Relaxed structures: Ta2IrCo5

In Ta2IrCo5, every Ta atom was replaced by Ti or Nb. Each began in the structure of Ta2IrCo5, and the atoms and the lattice relaxed within its symmetry.

Ta2IrCo5 (Amm2), relaxed in r2SCAN (our DFT code):
{"group": "Amm2", "cell": {"a": 4.183, "b": 5.232, "c": 8.985}, "sites": [["Co", "2a", 0, 0, 0.8416], ["Co", "4d", 0, 0.2418, 0.0776], ["Co", "4e", 0.5, 0.2359, 0.9185], ["Ir", "2b", 0.5, 0, 0.1596], ["Ta", "2a", 0, 0, 0.3402], ["Ta", "2b", 0.5, 0, 0.6663]]}

Ta2IrCo5 (Amm2), relaxed in rev-vdW-DF2 (VASP):
{"group": "Amm2", "cell": {"a": 4.189, "b": 5.254, "c": 9.008}, "sites": [["Co", "2a", 0, 0, 0.8414], ["Co", "4d", 0, 0.2421, 0.0779], ["Co", "4e", 0.5, 0.2363, 0.9182], ["Ir", "2b", 0.5, 0, 0.1594], ["Ta", "2a", 0, 0, 0.3406], ["Ta", "2b", 0.5, 0, 0.6663]]}

Ta2IrCo5 (Amm2), relaxed in rMS-RPBEl (VASP):
{"group": "Amm2", "cell": {"a": 4.181, "b": 5.226, "c": 8.982}, "sites": [["Co", "2a", 0, 0, 0.8416], ["Co", "4d", 0, 0.2413, 0.0778], ["Co", "4e", 0.5, 0.2363, 0.9186], ["Ir", "2b", 0.5, 0, 0.1596], ["Ta", "2a", 0, 0, 0.3396], ["Ta", "2b", 0.5, 0, 0.6665]]}

Ta2IrCo5 (Amm2), relaxed in r2SCAN+rVV10 (our DFT code):
{"group": "Amm2", "cell": {"a": 4.172, "b": 5.217, "c": 8.958}, "sites": [["Co", "2a", 0, 0, 0.8416], ["Co", "4d", 0, 0.2419, 0.0777], ["Co", "4e", 0.5, 0.236, 0.9185], ["Ir", "2b", 0.5, 0, 0.1595], ["Ta", "2a", 0, 0, 0.3403], ["Ta", "2b", 0.5, 0, 0.6663]]}

Ta2IrCo5 (Amm2), relaxed in HSE06 (our DFT code):
{"group": "Amm2", "cell": {"a": 4.164, "b": 5.211, "c": 8.974}, "sites": [["Co", "2a", 0, 0, 0.8432], ["Co", "4d", 0, 0.2388, 0.076], ["Co", "4e", 0.5, 0.238, 0.9181], ["Ir", "2b", 0.5, 0, 0.1613], ["Ta", "2a", 0, 0, 0.3411], ["Ta", "2b", 0.5, 0, 0.6661]]}

Ta2IrCo5 (Amm2), relaxed in HISS (our DFT code):
{"group": "Amm2", "cell": {"a": 4.145, "b": 5.191, "c": 8.939}, "sites": [["Co", "2a", 0, 0, 0.8443], ["Co", "4d", 0, 0.2376, 0.0758], ["Co", "4e", 0.5, 0.2386, 0.9177], ["Ir", "2b", 0.5, 0, 0.1614], ["Ta", "2a", 0, 0, 0.3416], ["Ta", "2b", 0.5, 0, 0.6658]]}

Ti2IrCo5 (Amm2), relaxed in r2SCAN (our DFT code):
{"group": "Amm2", "cell": {"a": 4.109, "b": 5.151, "c": 8.904}, "sites": [["Co", "2a", 0, 0, 0.8382], ["Co", "4d", 0, 0.2427, 0.0779], ["Co", "4e", 0.5, 0.2371, 0.9171], ["Ir", "2b", 0.5, 0, 0.1646], ["Ti", "2a", 0, 0, 0.3445], ["Ti", "2b", 0.5, 0, 0.6628]]}

Ti2IrCo5 (Amm2), relaxed in rMS-RPBEl (VASP):
{"group": "Amm2", "cell": {"a": 4.12, "b": 5.154, "c": 8.91}, "sites": [["Co", "2a", 0, 0, 0.8388], ["Co", "4d", 0, 0.2422, 0.0782], ["Co", "4e", 0.5, 0.2373, 0.9173], ["Ir", "2b", 0.5, 0, 0.1639], ["Ti", "2a", 0, 0, 0.3428], ["Ti", "2b", 0.5, 0, 0.6636]]}

Ti2IrCo5 (Amm2), relaxed in r2SCAN+rVV10 (our DFT code):
{"group": "Amm2", "cell": {"a": 4.098, "b": 5.135, "c": 8.876}, "sites": [["Co", "2a", 0, 0, 0.8381], ["Co", "4d", 0, 0.2428, 0.078], ["Co", "4e", 0.5, 0.2372, 0.917], ["Ir", "2b", 0.5, 0, 0.1645], ["Ti", "2a", 0, 0, 0.3446], ["Ti", "2b", 0.5, 0, 0.6627]]}

Ti2IrCo5 (Amm2), relaxed in HSE06 (our DFT code):
{"group": "Amm2", "cell": {"a": 4.095, "b": 5.12, "c": 8.862}, "sites": [["Co", "2a", 0, 0, 0.8385], ["Co", "4d", 0, 0.2425, 0.0781], ["Co", "4e", 0.5, 0.2367, 0.9173], ["Ir", "2b", 0.5, 0, 0.1644], ["Ti", "2a", 0, 0, 0.3448], ["Ti", "2b", 0.5, 0, 0.6617]]}

Nb2IrCo5 (Amm2), relaxed in r2SCAN (our DFT code):
{"group": "Amm2", "cell": {"a": 4.18, "b": 5.235, "c": 9.0}, "sites": [["Co", "2a", 0, 0, 0.8421], ["Co", "4d", 0, 0.2415, 0.0772], ["Co", "4e", 0.5, 0.2359, 0.9186], ["Ir", "2b", 0.5, 0, 0.1591], ["Nb", "2a", 0, 0, 0.3402], ["Nb", "2b", 0.5, 0, 0.6669]]}

Nb2IrCo5 (Amm2), relaxed in rev-vdW-DF2 (VASP):
{"group": "Amm2", "cell": {"a": 4.183, "b": 5.25, "c": 9.011}, "sites": [["Co", "2a", 0, 0, 0.8416], ["Co", "4d", 0, 0.2422, 0.0777], ["Co", "4e", 0.5, 0.2367, 0.9183], ["Ir", "2b", 0.5, 0, 0.1592], ["Nb", "2a", 0, 0, 0.3405], ["Nb", "2b", 0.5, 0, 0.6668]]}

Nb2IrCo5 (Amm2), relaxed in rMS-RPBEl (VASP):
{"group": "Amm2", "cell": {"a": 4.178, "b": 5.229, "c": 8.992}, "sites": [["Co", "2a", 0, 0, 0.842], ["Co", "4d", 0, 0.2409, 0.0776], ["Co", "4e", 0.5, 0.2363, 0.9186], ["Ir", "2b", 0.5, 0, 0.1592], ["Nb", "2a", 0, 0, 0.3394], ["Nb", "2b", 0.5, 0, 0.6669]]}

Nb2IrCo5 (Amm2), relaxed in r2SCAN+rVV10 (our DFT code):
{"group": "Amm2", "cell": {"a": 4.17, "b": 5.221, "c": 8.973}, "sites": [["Co", "2a", 0, 0, 0.842], ["Co", "4d", 0, 0.2415, 0.0774], ["Co", "4e", 0.5, 0.236, 0.9185], ["Ir", "2b", 0.5, 0, 0.1591], ["Nb", "2a", 0, 0, 0.3403], ["Nb", "2b", 0.5, 0, 0.6667]]}

Nb2IrCo5 (Amm2), relaxed in HSE06 (our DFT code):
{"group": "Amm2", "cell": {"a": 4.154, "b": 5.207, "c": 8.977}, "sites": [["Co", "2a", 0, 0, 0.8434], ["Co", "4d", 0, 0.2387, 0.0756], ["Co", "4e", 0.5, 0.2385, 0.9181], ["Ir", "2b", 0.5, 0, 0.1614], ["Nb", "2a", 0, 0, 0.3412], ["Nb", "2b", 0.5, 0, 0.6665]]}

Nb2IrCo5 (Amm2), relaxed in HISS (our DFT code):
{"group": "Amm2", "cell": {"a": 4.14, "b": 5.186, "c": 8.942}, "sites": [["Co", "2a", 0, 0, 0.8445], ["Co", "4d", 0, 0.2373, 0.0754], ["Co", "4e", 0.5, 0.2391, 0.9178], ["Ir", "2b", 0.5, 0, 0.1615], ["Nb", "2a", 0, 0, 0.3416], ["Nb", "2b", 0.5, 0, 0.6662]]}
